Relaxed structures: Bi3Te2Se2

Films of Bi3Te2Se2 were cut with (001) or (110) faces. Each has the bulk's composition, and bare surfaces. Indices refer to the conventional cell of the ordered crystal (C2/m). The in-plane lattice was held at the bulk's, and all atoms relaxed.

Bi3Te2Se2 (C2/m), relaxed in r2SCAN:
{"group": "C2/m", "cell": {"a": 14.395, "b": 4.346, "c": 7.61, "beta": 94.65}, "sites": [["Bi", "2a", 0, 0, 0], ["Bi", "4i", 0.2423, 0.5, 0.2499], ["Se", "4i", 0.1292, 0.5, 0.9122], ["Te", "4i", 0.1194, 0, 0.3823]]}

The (001) surface of Bi3Te2Se2 (C2/m), 14.8 Å film, relaxed in r2SCAN:
14
Lattice="7.5176 0.0535 0 -1.2862 4.1521 0 0 0 26.0663" pbc="T T F"
Te 4.355 3.625 6.277
Bi 3.346 1.036 7.309
Se 0.684 2.487 8.577
Bi 5.783 4.067 9.182
Se 4.504 1.395 9.851
Bi 2.002 2.895 11.139
Te 0.853 0.264 12.108
Te 3.729 3.43 13.959
Bi 2.58 0.799 14.927
Se 0.077 2.299 16.216
Bi 5.03 3.834 16.884
Se 3.897 1.207 17.489
Bi 1.236 2.658 18.757
Te 0.226 0.07 19.789

The (001) surface of Bi3Te2Se2 (C2/m), 14.8 Å film, relaxed in PBEsol:
14
Lattice="7.358 -0.0003 0 -1.2887 4.1601 0 0 0 26.0663" pbc="T T F"
Te 4.31 3.615 6.507
Bi 3.235 1.002 7.504
Se 0.692 2.494 8.602
Bi 5.625 4.022 9.267
Se 4.419 1.369 10.013
Bi 1.951 2.884 11.171
Te 0.807 0.25 12.181
Te 3.651 3.411 13.885
Bi 2.507 0.777 14.895
Se 0.039 2.292 16.053
Bi 4.902 3.798 16.8
Se 3.766 1.167 17.465
Bi 1.223 2.658 18.562
Te 0.148 0.046 19.559

The (110) surface of Bi3Te2Se2 (C2/m), 8.3 Å film, relaxed in r2SCAN:
14
Lattice="7.6113 -0.0179 0 -0.5668 7.4962 0 0 0 20.2458" pbc="T T F"
Se 6.714 1.07 6.714
Bi 1.338 2.551 6.993
Te 4.397 4.734 7.629
Bi 6.919 6.173 8.068
Te 2.843 0.528 8.329
Bi 5.428 2.384 9.052
Se 0.341 3.755 9.645
Se 6.146 7.261 10.601
Bi 1.626 1.136 11.194
Te 4.211 2.992 11.917
Bi 7.179 4.825 12.178
Te 2.09 6.282 12.617
Bi 5.716 0.968 13.253
Se 0.34 2.449 13.532

The (110) surface of Bi3Te2Se2 (C2/m), 8.3 Å film, relaxed in PBEsol:
14
Lattice="7.4032 -0.0002 0 -0.5342 7.3386 0 0 0 20.2458" pbc="T T F"
Se 6.559 1.122 6.732
Bi 1.421 2.609 7.146
Te 4.183 4.65 7.655
Bi 6.784 6.054 8.017
Te 2.811 0.397 8.362
Bi 5.298 2.315 9.06
Se 0.401 3.699 9.663
Se 5.934 7.103 10.583
Bi 1.572 1.148 11.185
Te 4.058 3.066 11.884
Bi 6.954 4.747 12.229
Te 2.152 6.152 12.591
Bi 5.448 0.853 13.1
Se 0.31 2.341 13.514
